Relaxed structures: SrWO4

In SrWO4, one Sr atom in 4 was replaced by V or Pb. All runs used one cell of 24 atoms, in which the atoms and the lattice relaxed.

V substituting for Sr in SrWO4 (C2/c), 1 in 4, spin-polarized, relaxed in r2SCAN:
24
Lattice="-2.6746 -2.6589 5.9399 2.6746 2.6589 5.9399 -5.3316 5.3003 0" pbc="T T T"
O -3.872 4.533 1.981
O -1.389 0.845 2.065
W -2.67 -0.004 2.981
W -2.661 5.305 3.018
V 0.004 2.655 3.444
O -1.777 3.97 3.878
O -3.545 6.64 3.878
O -1.836 -1.21 4
O -3.505 1.201 4
O -0.724 1.384 4.892
O -4.437 4.106 4.884
W 0.053 0.06 5.855
W -0.044 5.25 5.855
Sr -2.659 -2.578 5.982
Sr -2.681 2.569 5.982
O -1.208 -0.705 6.807
O -4.133 0.697 6.807
O -1.269 4.492 6.91
O -4.054 6.117 6.91
O -4.125 3.417 7.921
O -1.276 1.806 8.005
Sr -2.661 5.305 8.903
O -1.942 1.266 10.832
O -3.561 3.844 10.824

V substituting for Sr in SrWO4 (C2/c), 1 in 4, spin-polarized, relaxed in PBEsol (doubtful: it relaxed to a cell whose proportions differ from the given one's by over 8%):
24
Lattice="-2.5935 -2.6419 5.8911 2.5935 2.6419 5.8911 -5.2782 5.3752 0" pbc="T T T"
O -3.836 4.596 2.007
O -1.366 0.909 2.074
W -2.616 0.023 2.997
W -2.662 5.352 3.099
V -0.023 2.665 3.455
O -1.699 3.976 3.867
O -3.624 6.729 3.867
O -1.714 -1.16 4.003
O -3.519 1.206 4.003
O -0.767 1.434 4.84
O -4.266 4.206 4.776
W -0.139 5.247 5.719
W -5.185 5.458 5.719
Sr -2.563 -2.543 5.957
Sr -2.67 2.589 5.957
O -1.123 -0.702 6.705
O -4.11 0.748 6.705
O -1.317 4.499 6.834
O -4.007 6.206 6.834
O -4.081 3.467 7.898
O -1.273 1.779 7.965
Sr -2.662 5.352 8.814
O -1.873 1.254 10.731
O -3.651 3.857 10.667

V substituting for Sr in SrWO4 (C2/c), 1 in 4, spin-polarized, relaxed in r2SCAN+rVV10:
24
Lattice="-2.6476 -2.6412 5.8685 2.6476 2.6412 5.8685 -5.309 5.2964 0" pbc="T T T"
O -3.86 4.516 1.943
O -1.371 0.873 2.039
W -2.651 0.004 2.941
W -2.658 5.293 2.986
V -0.003 2.645 3.358
O -1.769 3.952 3.832
O -3.547 6.633 3.832
O -1.801 -1.186 3.964
O -3.502 1.193 3.964
O -0.732 1.384 4.823
O -4.401 4.116 4.82
W 0.042 0.063 5.787
W -0.049 5.227 5.787
Sr -2.637 -2.567 5.905
Sr -2.665 2.574 5.905
O -1.212 -0.705 6.746
O -4.09 0.712 6.746
O -1.259 4.457 6.851
O -4.057 6.129 6.851
O -4.104 3.428 7.811
O -1.283 1.775 7.907
Sr -2.658 5.293 8.799
O -1.923 1.264 10.691
O -3.562 3.829 10.688

V substituting for Sr in SrWO4 (C2/c), 1 in 4, spin-polarized, relaxed in HSE06:
24
Lattice="-2.6975 -2.6753 6.0045 2.6975 2.6753 6.0045 -5.3411 5.2966 0" pbc="T T T"
O -3.872 4.546 2.024
O -1.407 0.801 2.082
W -2.684 -0.014 3.014
W -2.657 5.31 3.048
V 0.013 2.662 3.532
O -1.786 3.993 3.925
O -3.529 6.627 3.925
O -1.874 -1.236 4.021
O -3.494 1.209 4.021
O -4.47 4.089 4.947
O -0.718 1.375 4.964
W -0.036 5.27 5.917
W -5.278 5.351 5.917
Sr -2.673 -2.588 6.053
Sr -2.695 2.561 6.053
O -1.197 -0.706 6.858
O -4.171 0.679 6.858
O -1.27 4.531 6.957
O -4.044 6.089 6.957
O -4.139 3.399 8.028
O -1.263 1.847 8.087
Sr -2.657 5.31 8.996
O -1.952 1.274 10.968
O -3.542 3.856 10.951

Pb substituting for Sr in SrWO4 (C2/c), 1 in 4, relaxed in r2SCAN:
24
Lattice="-2.7224 -2.7225 5.9787 2.7224 2.7225 5.9787 -5.4453 5.4455 0" pbc="T T T"
Sr -0.002 0.003 0
O -1.451 0.758 1.991
O -4.003 4.68 2.006
W -2.722 0 2.992
Pb 0 2.723 2.992
O -1.958 -1.282 3.972
O -3.487 1.282 3.972
O -1.962 4.175 3.989
O -3.483 6.716 3.989
O -0.776 1.266 5.003
O -4.673 4.162 4.986
Sr -2.721 2.72 5.979
W -5.435 5.436 5.978
W -0.011 5.454 5.978
O -1.262 -0.788 6.961
O -4.183 0.788 6.961
O -1.286 4.685 6.963
O -4.16 6.205 6.963
O -1.272 1.965 7.97
O -4.164 3.488 7.985
W -5.445 2.723 8.967
Sr -2.723 5.445 8.967
O -1.947 1.457 10.982
O -3.495 4.006 10.965

Pb substituting for Sr in SrWO4 (C2/c), 1 in 4, relaxed in PBEsol (doubtful: it relaxed to a cell whose proportions differ from the given one's by over 8%):
24
Lattice="-2.7096 -2.7095 5.9313 2.7096 2.7095 5.9313 -5.4196 5.4194 0" pbc="T T T"
Sr -0.003 0.003 0
O -1.441 0.767 1.966
O -3.988 4.642 1.979
W -2.71 0 2.97
Pb 0 2.71 2.968
O -1.935 -1.28 3.952
O -3.484 1.28 3.952
O -1.939 4.153 3.966
O -3.48 6.686 3.966
O -4.636 4.138 4.936
O -0.788 1.26 4.955
Sr -2.707 2.707 5.932
W -5.408 5.409 5.931
W -0.012 5.43 5.931
O -1.257 -0.801 6.916
O -4.162 0.801 6.916
O -1.283 4.649 6.917
O -4.136 6.189 6.917
O -1.268 1.942 7.898
O -4.141 3.487 7.91
W -5.419 2.71 8.893
Sr -2.71 5.419 8.896
O -1.922 1.449 10.886
O -3.494 3.991 10.868

Pb substituting for Sr in SrWO4 (C2/c), 1 in 4, relaxed in r2SCAN+rVV10:
24
Lattice="-2.7088 -2.7085 5.9299 2.7088 2.7085 5.9299 -5.4177 5.4171 0" pbc="T T T"
O -1.445 0.768 1.966
O -3.983 4.641 1.982
W -2.709 0 2.968
Sr -5.418 2.709 2.964
Pb 0 2.709 2.967
O -1.934 -1.276 3.948
O -3.483 1.276 3.948
O -1.938 4.155 3.965
O -3.479 6.679 3.965
O -4.635 4.14 4.938
O -0.787 1.257 4.954
Sr -2.711 -2.706 5.93
Sr -2.707 2.706 5.93
W -5.406 5.408 5.93
W -0.011 5.427 5.93
O -1.254 -0.799 6.913
O -4.164 0.799 6.913
O -1.279 4.646 6.914
O -4.138 6.188 6.914
O -1.264 1.94 7.896
O -4.143 3.485 7.912
W -5.418 2.709 8.892
O -1.922 1.452 10.884
O -3.491 3.985 10.868

Pb substituting for Sr in SrWO4 (C2/c), 1 in 4, relaxed in HSE06:
24
Lattice="-2.7312 -2.7303 6.0132 2.7312 2.7303 6.0132 -5.4614 5.4596 0" pbc="T T T"
W -2.74 2.739 0
O -1.455 0.741 2.013
O -4.013 4.71 2.03
W -2.731 0 3.006
Sr -5.462 2.73 3.005
Pb 0 2.73 3.011
W -2.73 5.46 3.006
O -1.984 -1.284 3.983
O -3.478 1.283 3.983
O -1.987 4.185 4
O -3.474 6.734 4
O -0.759 1.27 5.045
O -4.705 4.175 5.026
Sr -2.733 -2.727 6.013
Sr -2.729 2.727 6.013
W -5.452 5.45 6.013
O -1.266 -0.773 6.988
O -4.195 0.772 6.988
O -1.287 4.717 6.993
O -4.174 6.202 6.993
O -1.276 1.989 8.026
O -4.179 3.479 8.043
O -3.487 4.014 11.039
O -1.972 1.46 11.058
